Relaxed structures: Sr4Hg3Ga

Superlattices of Sr4Hg3Ga and Ba4Hg3Ga were built with (100) interfaces. Each has n planes of Sr and then n of Ba, and n was varied. Indices refer to the conventional cell of the ordered crystal (Pmm2). Each stands free: its atoms and lattice relaxed, so the two kinds of layer share one in-plane lattice. The two pure crystals are given unstrained, in the same structure.

Sr4Hg3Ga (Pmm2), relaxed in r2SCAN+D3(BJ)-ATM:
{"group": "Pmm2", "cell": {"a": 4.302, "b": 4.923, "c": 12.125}, "sites": [["Ga", "1d", 0.5, 0.5, 0.9295], ["Hg", "1a", 0, 0, 0.2811], ["Hg", "1b", 0, 0.5, 0.4347], ["Hg", "1c", 0.5, 0, 0.7891], ["Sr", "1a", 0, 0, 0.9984], ["Sr", "1b", 0, 0.5, 0.7188], ["Sr", "1c", 0.5, 0, 0.5018], ["Sr", "1d", 0.5, 0.5, 0.2115]]}

Sr4Hg3Ga (Pmm2), relaxed in HSE06:
{"group": "Pmm2", "cell": {"a": 4.366, "b": 4.954, "c": 12.433}, "sites": [["Ga", "1d", 0.5, 0.5, 0.9267], ["Hg", "1a", 0, 0, 0.2831], ["Hg", "1b", 0, 0.5, 0.4321], ["Hg", "1c", 0.5, 0, 0.7927], ["Sr", "1a", 0, 0, 0.9988], ["Sr", "1b", 0, 0.5, 0.7185], ["Sr", "1c", 0.5, 0, 0.5039], ["Sr", "1d", 0.5, 0.5, 0.2091]]}

Sr4Hg3Ga (Pmm2), relaxed in HSE03:
{"group": "Pmm2", "cell": {"a": 4.386, "b": 4.962, "c": 12.386}, "sites": [["Ga", "1d", 0.5, 0.5, 0.9273], ["Hg", "1a", 0, 0, 0.2824], ["Hg", "1b", 0, 0.5, 0.433], ["Hg", "1c", 0.5, 0, 0.7919], ["Sr", "1a", 0, 0, 0.9986], ["Sr", "1b", 0, 0.5, 0.7187], ["Sr", "1c", 0.5, 0, 0.5034], ["Sr", "1d", 0.5, 0.5, 0.2095]]}

Ba2Sr2Hg3Ga (Pmm2), 1 + 1 superlattice, relaxed in PBEsol:
{"group": "Pmm2", "cell": {"a": 4.295, "b": 5.071, "c": 12.245}, "sites": [["Ba", "1a", 0, 0, 0.0057], ["Ba", "1b", 0, 0.5, 0.7121], ["Ga", "1d", 0.5, 0.5, 0.9302], ["Hg", "1a", 0, 0, 0.2866], ["Hg", "1b", 0, 0.5, 0.4291], ["Hg", "1c", 0.5, 0, 0.7871], ["Sr", "1c", 0.5, 0, 0.4932], ["Sr", "1d", 0.5, 0.5, 0.2208]]}

Ba2Sr2Hg3Ga (Pmm2), 1 + 1 superlattice, relaxed in r2SCAN+D3(BJ)-ATM:
{"group": "Pmm2", "cell": {"a": 4.353, "b": 5.124, "c": 12.299}, "sites": [["Ba", "1a", 0, 0, 0.0055], ["Ba", "1b", 0, 0.5, 0.713], ["Ga", "1d", 0.5, 0.5, 0.9322], ["Hg", "1a", 0, 0, 0.2868], ["Hg", "1b", 0, 0.5, 0.4293], ["Hg", "1c", 0.5, 0, 0.7845], ["Sr", "1c", 0.5, 0, 0.4917], ["Sr", "1d", 0.5, 0.5, 0.222]]}

Ba2Sr2Hg3Ga (Pmm2), 1 + 1 superlattice, relaxed in HSE06:
{"group": "Pmm2", "cell": {"a": 4.465, "b": 5.125, "c": 12.569}, "sites": [["Ba", "1a", 0, 0, 0.0067], ["Ba", "1b", 0, 0.5, 0.7118], ["Ga", "1d", 0.5, 0.5, 0.9276], ["Hg", "1a", 0, 0, 0.2885], ["Hg", "1b", 0, 0.5, 0.4266], ["Hg", "1c", 0.5, 0, 0.7906], ["Sr", "1c", 0.5, 0, 0.4924], ["Sr", "1d", 0.5, 0.5, 0.2207]]}

Ba2Sr2Hg3Ga (Pmm2), 1 + 1 superlattice, relaxed in HSE03:
{"group": "Pmm2", "cell": {"a": 4.471, "b": 5.132, "c": 12.564}, "sites": [["Ba", "1a", 0, 0, 0.0062], ["Ba", "1b", 0, 0.5, 0.7123], ["Ga", "1d", 0.5, 0.5, 0.9282], ["Hg", "1a", 0, 0, 0.2878], ["Hg", "1b", 0, 0.5, 0.4275], ["Hg", "1c", 0.5, 0, 0.79], ["Sr", "1c", 0.5, 0, 0.4925], ["Sr", "1d", 0.5, 0.5, 0.2206]]}

Ba2Sr2Hg3Ga (Pm), 2 + 2 superlattice, relaxed in PBEsol:
{"group": "Pm", "cell": {"a": 8.228, "b": 5.146, "c": 12.43, "beta": 90.69}, "sites": [["Ba", "1a", 0.0017, 0, 0.9907], ["Ba", "1a", 0.2476, 0, 0.4959], ["Ba", "1b", 0.2482, 0.5, 0.2158], ["Ba", "1b", 0.9993, 0.5, 0.734], ["Ga", "1b", 0.3156, 0.5, 0.9282], ["Ga", "1b", 0.6942, 0.5, 0.9284], ["Hg", "1a", 0.2835, 0, 0.789], ["Hg", "1a", 0.5163, 0, 0.2838], ["Hg", "1a", 0.7199, 0, 0.7878], ["Hg", "1a", 0.9765, 0, 0.2777], ["Hg", "1b", 0.5164, 0.5, 0.4322], ["Hg", "1b", 0.9783, 0.5, 0.437], ["Sr", "1a", 0.5076, 0, 0.0119], ["Sr", "1a", 0.7485, 0, 0.5039], ["Sr", "1b", 0.5024, 0.5, 0.703], ["Sr", "1b", 0.7442, 0.5, 0.2105]]}

Ba2Sr2Hg3Ga (Pm), 2 + 2 superlattice, relaxed in r2SCAN+D3(BJ)-ATM:
{"group": "Pm", "cell": {"a": 8.337, "b": 5.195, "c": 12.507, "beta": 90.99}, "sites": [["Ba", "1a", 0.0032, 0, 0.9914], ["Ba", "1a", 0.2467, 0, 0.4951], ["Ba", "1b", 0.2482, 0.5, 0.2163], ["Ba", "1b", 0.9996, 0.5, 0.7333], ["Ga", "1b", 0.3114, 0.5, 0.9308], ["Ga", "1b", 0.702, 0.5, 0.9313], ["Hg", "1a", 0.2793, 0, 0.7864], ["Hg", "1a", 0.5151, 0, 0.2816], ["Hg", "1a", 0.7258, 0, 0.7846], ["Hg", "1a", 0.9753, 0, 0.277], ["Hg", "1b", 0.5153, 0.5, 0.4348], ["Hg", "1b", 0.9766, 0.5, 0.4379], ["Sr", "1a", 0.5096, 0, 0.007], ["Sr", "1a", 0.7466, 0, 0.5025], ["Sr", "1b", 0.5031, 0.5, 0.708], ["Sr", "1b", 0.7421, 0.5, 0.2119]]}

Ba2Sr2Hg3Ga (Pm), 2 + 2 superlattice, relaxed in HSE06:
{"group": "Pm", "cell": {"a": 8.467, "b": 5.227, "c": 12.798, "beta": 91.46}, "sites": [["Ba", "1a", 0.0016, 0, 0.9915], ["Ba", "1a", 0.2452, 0, 0.4952], ["Ba", "1b", 0.2548, 0.5, 0.2145], ["Ba", "1b", 0.9972, 0.5, 0.7337], ["Ga", "1b", 0.3143, 0.5, 0.9269], ["Ga", "1b", 0.6958, 0.5, 0.9274], ["Hg", "1a", 0.2789, 0, 0.7907], ["Hg", "1a", 0.52, 0, 0.2861], ["Hg", "1a", 0.7213, 0, 0.7897], ["Hg", "1a", 0.9795, 0, 0.2782], ["Hg", "1b", 0.5153, 0.5, 0.4317], ["Hg", "1b", 0.9755, 0.5, 0.4338], ["Sr", "1a", 0.5087, 0, 0.0098], ["Sr", "1a", 0.7457, 0, 0.5051], ["Sr", "1b", 0.5003, 0.5, 0.7055], ["Sr", "1b", 0.7459, 0.5, 0.21]]}

Ba4Hg3Ga (Pmm2), relaxed in PBEsol:
{"group": "Pmm2", "cell": {"a": 4.294, "b": 5.239, "c": 12.527}, "sites": [["Ba", "1a", 0, 0, 0.9975], ["Ba", "1b", 0, 0.5, 0.7211], ["Ba", "1c", 0.5, 0, 0.4971], ["Ba", "1d", 0.5, 0.5, 0.2158], ["Ga", "1d", 0.5, 0.5, 0.9318], ["Hg", "1a", 0, 0, 0.2821], ["Hg", "1b", 0, 0.5, 0.4336], ["Hg", "1c", 0.5, 0, 0.786]]}

Ba4Hg3Ga (Pmm2), relaxed in r2SCAN+D3(BJ)-ATM:
{"group": "Pmm2", "cell": {"a": 4.33, "b": 5.314, "c": 12.69}, "sites": [["Ba", "1a", 0, 0, 0.9961], ["Ba", "1b", 0, 0.5, 0.7233], ["Ba", "1c", 0.5, 0, 0.4961], ["Ba", "1d", 0.5, 0.5, 0.2168], ["Ga", "1d", 0.5, 0.5, 0.9338], ["Hg", "1a", 0, 0, 0.2808], ["Hg", "1b", 0, 0.5, 0.4353], ["Hg", "1c", 0.5, 0, 0.7828]]}

Ba4Hg3Ga (Pmm2), relaxed in HSE06:
{"group": "Pmm2", "cell": {"a": 4.401, "b": 5.355, "c": 12.951}, "sites": [["Ba", "1a", 0, 0, 0.9966], ["Ba", "1b", 0, 0.5, 0.7227], ["Ba", "1c", 0.5, 0, 0.4967], ["Ba", "1d", 0.5, 0.5, 0.2155], ["Ga", "1d", 0.5, 0.5, 0.9312], ["Hg", "1a", 0, 0, 0.2836], ["Hg", "1b", 0, 0.5, 0.4316], ["Hg", "1c", 0.5, 0, 0.7871]]}

Ba4Hg3Ga (Pmm2), relaxed in HSE03:
{"group": "Pmm2", "cell": {"a": 4.423, "b": 5.37, "c": 12.888}, "sites": [["Ba", "1a", 0, 0, 0.9961], ["Ba", "1b", 0, 0.5, 0.7231], ["Ba", "1c", 0.5, 0, 0.4964], ["Ba", "1d", 0.5, 0.5, 0.2158], ["Ga", "1d", 0.5, 0.5, 0.9322], ["Hg", "1a", 0, 0, 0.2828], ["Hg", "1b", 0, 0.5, 0.4327], ["Hg", "1c", 0.5, 0, 0.7859]]}
